Relaxed structures: CoFe

The amount of Ni in CoFe was varied, by putting it in place of one Co atom (8-fold site) in cells of 24, 16 and 8 atoms. In each cell the atoms and the lattice relaxed.

CoFe (C2/m), spin-polarized, relaxed in PBE:
{"group": "C2/m", "cell": {"a": 9.017, "b": 2.827, "c": 8.07, "beta": 117.01}, "sites": [["Co", "4i", 0.1232, 0.5, 0.9394], ["Co", "4i", 0.1262, 0, 0.6878], ["Fe", "4i", 0.1237, 0.5, 0.4385], ["Fe", "4i", 0.1251, 0, 0.1863]]}

Ni substituting for Co (8-fold site) in CoFe (C2/m), 8.33% Ni, spin-polarized, relaxed in PBE:
24
Lattice="-4.5095 -4.2477 -0.0945 -4.5095 4.2477 -0.0945 3.8281 0 -7.0988" pbc="T T T"
Co -2.024 -2.832 -6.784
Co -2.016 -0.01 -6.802
Co -2.016 2.842 -6.802
Fe -0.276 -1.406 -5.855
Fe -4.785 -0.01 -5.95
Fe -0.28 1.416 -5.843
Co -3.014 -1.405 -5.002
Ni -3.023 1.416 -4.997
Co 1.496 -0.011 -4.907
Fe -1.24 -2.832 -4.06
Fe -1.235 -0.009 -4.05
Fe -1.235 2.84 -4.05
Fe -3.942 -2.832 -3.236
Fe -3.955 -0.008 -3.22
Fe -3.955 2.84 -3.22
Co -6.688 0 -2.383
Co -2.179 -1.416 -2.289
Co -2.18 1.416 -2.299
Fe -4.922 -1.423 -1.438
Fe -4.925 1.416 -1.444
Fe -0.413 0.007 -1.343
Co -3.154 -2.832 -0.483
Co -3.164 0.003 -0.498
Co -3.164 2.829 -0.498

Ni substituting for Co (8-fold site) in CoFe (C2/m), 12.5% Ni, spin-polarized, relaxed in PBE:
16
Lattice="-4.5145 1.4208 -0.0922 -0.0029 5.6739 -0.0024 -0.6768 -1.415 -7.1834" pbc="T T T"
Co -2.011 -0.008 -6.788
Co -2.019 2.853 -6.794
Fe -4.803 2.852 -5.938
Fe -4.789 5.669 -5.939
Ni -3.024 1.424 -4.993
Co -3.016 4.258 -4.995
Fe -1.23 -0.006 -4.046
Fe -1.238 2.848 -4.046
Fe -3.957 2.851 -3.22
Fe -3.955 5.667 -3.218
Co -2.187 1.42 -2.297
Co -2.181 4.257 -2.287
Fe -0.408 0.004 -1.347
Fe -0.418 2.834 -1.339
Co -3.153 2.839 -0.476
Co -3.168 5.676 -0.499

Ni substituting for Co (8-fold site) in CoFe (C2/m), 25% Ni, spin-polarized, relaxed in PBE:
8
Lattice="0 -2.86 0 -4.4978 1.43 -0.0862 -0.6672 1.43 -7.1525" pbc="T T T"
Co -1.991 0 -6.767
Fe -4.78 0 -5.907
Ni -3.006 1.43 -4.971
Fe -1.222 0 -4.024
Fe -3.941 0 -3.198
Co -2.174 -1.43 -2.283
Fe -0.406 0 -1.335
Co -3.14 0 -0.469
